Relaxed structures: Cs2RuCl2Br4

One point defect at a time was put into Cs2RuCl2Br4: Ru vacancy; H interstitial. The perfect cell has 36 atoms. Its lattice was held, and the atoms relaxed.

Cs2RuCl2Br4 (I4/mmm), spin-polarized, relaxed in PBEsol:
{"group": "I4/mmm", "cell": {"a": 7.287, "c": 10.628}, "sites": [["Br", "8h", 0.2402, 0.2402, 0], ["Cl", "4e", 0, 0, 0.2188], ["Cs", "4d", 0, 0.5, 0.25], ["Ru", "2a", 0, 0, 0]]}

A neutral Ru vacancy in Cs2RuCl2Br4 (I4/mmm), 36-atom cell, spin-polarized, relaxed in PBEsol:
{"group": "Fmm2", "cell": {"a": 14.574, "b": 21.256, "c": 14.574}, "sites": [["Br", "8d", 0.0796, 0, 0.1254], ["Br", "8d", 0.0797, 0, 0.874], ["Br", "8d", 0.1223, 0, 0.3803], ["Br", "8d", 0.1223, 0, 0.6191], ["Br", "16e", 0.1312, 0.2488, 0.6291], ["Br", "16e", 0.1313, 0.2488, 0.3703], ["Cl", "8c", 0, 0.1088, 0.4997], ["Cl", "8c", 0, 0.1391, 0.9997], ["Cl", "16e", 0.25, 0.1397, 0.7497], ["Cs", "8c", 0, 0.1336, 0.2521], ["Cs", "8c", 0, 0.1336, 0.7474], ["Cs", "16e", 0.238, 0.1278, 0.9997], ["Ru", "4a", 0, 0, 0.4997], ["Ru", "8b", 0.25, 0.25, 0.2497]]}

A neutral H interstitial in Cs2RuCl2Br4 (I4/mmm), 36-atom cell, spin-polarized, relaxed in PBEsol:
37
Lattice="-7.2871 -7.2871 0 -7.2871 7.2871 0 7.2871 0 -10.628" pbc="T T T"
Br -5.54 -1.783 -10.568
Br -1.753 5.504 -10.568
Ru -0.003 7.26 -10.6
Cl -0.003 -0.056 -8.337
Cl -7.289 0.009 -8.273
Cs -0.003 -3.59 -8.146
Cs -3.622 -0.07 -8.029
Cs 3.617 -0.07 -8.028
Cs -0.003 3.569 -7.925
Cl -3.505 -3.689 -7.643
Cl -3.787 3.597 -7.643
Br -5.207 -5.452 -5.32
Ru -3.491 -3.651 -5.32
Br -5.287 -1.979 -5.32
Br -1.782 -1.892 -5.32
Br -8.994 1.795 -5.32
Br -5.585 1.793 -5.32
Br -2.085 1.834 -5.32
H -7.289 2.098 -5.32
Ru -3.802 3.635 -5.32
Br -2.006 5.308 -5.32
Br -5.511 5.393 -5.32
Cl -3.505 -3.689 -2.998
Cl -3.787 3.597 -2.998
Cs -7.29 -3.718 -2.716
Cs -10.957 -0.07 -2.612
Cs -3.622 -0.07 -2.612
Cs -7.29 3.697 -2.495
Cl -7.289 0.009 -2.368
Cl -0.003 -0.056 -2.304
Br -9.04 -1.783 -0.073
Br -5.54 -1.783 -0.072
Ru -7.29 -0.027 -0.041
Br -12.823 1.719 -0.012
Br -9.044 1.719 -0.001
Br -5.536 1.719 -0.001
Br -1.757 1.719 -0.012
